Relaxed structures: La2HfZrPt2

Films of La2HfZrPt2 with (001) faces were cut to different thicknesses. Each has the bulk's composition, and bare surfaces. Indices refer to the conventional cell of the ordered crystal (C2/c). On the tetragonal axes of the simpler crystal in which Zr and Hf aren't told apart, (001) is of the type {100}. The in-plane lattice was held at the bulk's, and all atoms relaxed.

La2HfZrPt2 (Ibam), relaxed in PBEsol:
{"group": "Ibam", "cell": {"a": 6.609, "b": 13.687, "c": 6.607}, "sites": [["Hf", "4a", 0, 0, 0.25], ["La", "8j", 0.2475, 0.1894, 0.5], ["Pt", "8j", 0.2473, 0.097, 0], ["Zr", "4b", 0, 0.5, 0.25]]}

The (001) surface of La2HfZrPt2 (Ibam), 4.7 Å film, relaxed in r2SCAN:
12
Lattice="8.3558 0.0236 0 -3.0209 7.7906 0 0 0 15.3607" pbc="T T F"
La -0.255 4.522 6.233
La 5.437 0.531 6.299
Hf 1.107 0.734 6.6
Zr 3.688 4.597 6.602
Pt 6.015 5.971 7.295
Pt 3.342 1.973 7.432
Pt -0.676 1.933 7.929
Pt 1.986 5.749 8.066
Hf 1.56 3.172 8.761
Zr 4.314 7.123 8.759
La 5.586 3.399 9.061
La -0.099 7.174 9.128

The (001) surface of La2HfZrPt2 (Ibam), 4.7 Å film, relaxed in PBEsol:
12
Lattice="8.2865 0.0004 0 -3.0173 7.7176 0 0 0 15.3607" pbc="T T F"
La 5.438 0.495 6.32
La -0.228 4.432 6.278
Hf 1.078 0.716 6.604
Zr 3.659 4.542 6.594
Pt 5.958 5.87 7.314
Pt 3.324 1.941 7.398
Pt -0.691 1.916 7.962
Pt 1.945 5.705 8.047
Hf 1.556 3.141 8.757
Zr 4.244 7.034 8.767
La 5.482 3.363 9.041
La -0.156 7.144 9.083

The (001) surface of La2HfZrPt2 (Ibam), 7.0 Å film, relaxed in r2SCAN:
18
Lattice="8.3558 0.0236 0 -3.0209 7.7906 0 0 0 17.6968" pbc="T T F"
La 5.439 0.413 6.219
La -0.099 4.528 6.248
Zr 3.389 4.837 6.485
Hf 0.707 0.958 6.64
Pt 3.144 2.099 6.815
Pt 5.853 6.075 6.813
La 5.444 3.429 8.727
Hf 1.867 3.02 8.848
Pt 2.217 5.623 8.76
Zr 4.524 6.935 8.848
Pt -0.43 1.746 8.937
La -0.232 7.331 8.97
Pt 3.19 2.166 10.882
Pt 5.809 6.01 10.884
Hf 3.365 4.852 11.057
Zr 0.729 0.941 11.212
La -0.253 4.302 11.449
La 5.596 0.643 11.477

The (001) surface of La2HfZrPt2 (Ibam), 7.0 Å film, relaxed in PBEsol:
18
Lattice="8.2865 0.0004 0 -3.0173 7.7176 0 0 0 17.6968" pbc="T T F"
La 5.477 0.481 6.304
La -0.159 4.373 6.328
Hf 0.713 0.934 6.603
Zr 3.341 4.783 6.562
Pt 3.135 2.078 6.829
Pt 5.792 5.97 6.836
Hf 1.835 2.989 8.848
La 5.362 3.399 8.827
Pt 2.155 5.58 8.843
Zr 4.454 6.859 8.848
Pt -0.461 1.748 8.854
La -0.28 7.273 8.87
Pt 3.158 2.11 10.868
Pt 5.769 5.936 10.861
Zr 0.712 0.933 11.135
Hf 3.34 4.783 11.094
La 5.497 0.511 11.393
La -0.18 4.342 11.369

The (001) surface of La2HfZrPt2 (Ibam), 9.3 Å film, relaxed in r2SCAN:
24
Lattice="8.3558 0.0236 0 -3.0209 7.7906 0 0 0 20.0329" pbc="T T F"
La 5.759 0.367 6.317
La 0.063 4.249 6.335
Zr 3.714 4.612 6.519
Hf 1.061 0.72 6.562
Pt 3.471 1.898 6.976
Pt -2.203 5.828 6.965
Pt -0.292 1.656 8.594
Pt 2.375 5.517 8.612
Hf 2.082 2.876 8.887
La 5.605 3.334 8.901
Zr 4.736 6.789 8.881
La -0.062 7.198 8.912
La 5.395 0.614 11.121
La -0.272 4.478 11.132
Hf 3.251 4.936 11.146
Zr 0.597 1.023 11.152
Pt 2.959 2.295 11.421
Pt 5.625 6.156 11.438
Pt 7.536 1.983 13.068
Pt 1.862 5.914 13.057
Zr 1.62 3.2 13.514
Hf 4.272 7.091 13.471
La 5.27 3.563 13.698
La -0.426 7.445 13.716

The (001) surface of La2HfZrPt2 (Ibam), 9.3 Å film, relaxed in PBEsol:
24
Lattice="8.2865 0.0004 0 -3.0173 7.7176 0 0 0 20.0329" pbc="T T F"
La 5.769 0.313 6.411
La 0.098 4.165 6.428
Hf 1.105 0.674 6.598
Zr 3.726 4.515 6.561
Pt 3.5 1.831 7.033
Pt -2.15 5.733 7.022
Pt -0.292 1.638 8.578
Pt 2.343 5.451 8.593
Hf 2.081 2.823 8.906
Zr 4.699 6.692 8.901
La 5.551 3.288 8.96
La -0.083 7.12 8.966
La 5.351 0.595 11.067
Zr 0.568 1.024 11.132
La -0.283 4.428 11.073
Hf 3.186 4.893 11.127
Pt 2.924 2.264 11.44
Pt 5.56 6.078 11.455
Pt 7.417 1.982 13.011
Pt 1.767 5.885 13
Hf 4.162 7.042 13.435
Zr 1.542 3.201 13.472
La 5.169 3.55 13.605
La -0.502 7.402 13.622
